ZrMoGe2Si2 (C2/m)

This crystal was derived from ZrTiGe2Si2 (C2/m; itself made from TiSi2 by substitution) by replacing Ti by Mo.

Method
The geometry is from PBEsol (420 eV cutoff) under symmetry constraints. Values from the machine-learned potential PET-OMAD-S follow a separate relaxation.

Computing times, on virtual CPUs of a shared AMD EPYC server
Method | k-points | One run
PBEsol | 12×12×6 | 57 s on 1 CPU
r2SCAN | 12×12×6 | 85 s on 1 CPU
HSE06 | 10×10×5 | 53 s on 6 CPUs
PET-OMAD-S | n/a | under 1 s on 1 CPU
PBEsol+DMFT (w2dynamics) | 12×12×6 | not given
One run is the wall time to compute the 6-atom cell from scratch, at fixed geometry with those k-points, plus any analysis of its bands, orbitals and charges, which differs between methods. DMFT's k-points and times are for primitive cells, which can have fewer atoms, and one run covers its bands and all the iterations of its loop.

The plasma energy is the unscreened one, from the bands' slopes on the Fermi surface, which was sampled on a fine grid of its own, and not on the k-mesh. It is not the plasmon's energy, which is shifted by transitions between bands. Among metals that have been measured, Drude fits to optical data mostly come within 10% of such values for simple and noble metals. They are up to about 40% lower for transition metals and their compounds, and lower still for strongly correlated ones. The mean over directions is a root mean square. The resistivity is only the part that phonons cause in a perfect, ordered crystal, by the Boltzmann equation with harmonic phonons and no thermal expansion. In tests, half of 74 compounds measured 1.1 to 2 times r2SCAN's value, or 1.2 to 2.1 times PBEsol's, in part from their defects. A quarter measured more, carbides often several times as much, and a few about a third less than was computed. The mean over directions is the inverse of the mean conductivity, and is near a polycrystal's value.

Properties
Property | PBEsol | PET-OMAD-S
Formation energy (eV/atom) | −0.395 | −0.400
Volume per atom (Å³) | 15.59 | 15.58
Resistivity from phonons at 300 K (mean over directions), in μΩ cm | 19.3 | n/a
Drude plasma energy (mean over directions), in eV | 4.74 | n/a

It has no band gap in PBEsol, and the states at the Fermi level are mainly Zr d and Mo d. It has none in HSE06 either. r2SCAN in a DFT program disagrees on the formation energy, giving −0.247 eV/atom. Dynamical mean-field theory (PBEsol+DMFT in w2dynamics; U = 3.2 eV and J = 0.53 eV on Mo d) describes the paramagnet at 600 K. Such results depend on U and J. The paramagnet is a Fermi liquid. It has a mass enhancement of 1.0 and no large unscreened d moment.

Stability
At 0 K, PBEsol finds no imaginary vibration in a supercell of 192 atoms, though r2SCAN in a DFT program finds an imaginary vibration in a supercell of 192 atoms, which may only come from too few k-points.

Structure
The crystal is monoclinic (C2/m). Its primitive cell in extended XYZ format, in Å:
6
Lattice="4.4944 -1.6438 0.0173 4.4944 1.6438 0.0173 -2.5257 0 6.3217" pbc="T T T"
Si 1.315 0 4.377
Si 5.148 0 1.979
Mo 0 0 0
Ge 3.872 0 5.322
Ge 2.591 0 1.035
Zr -1.263 0 3.161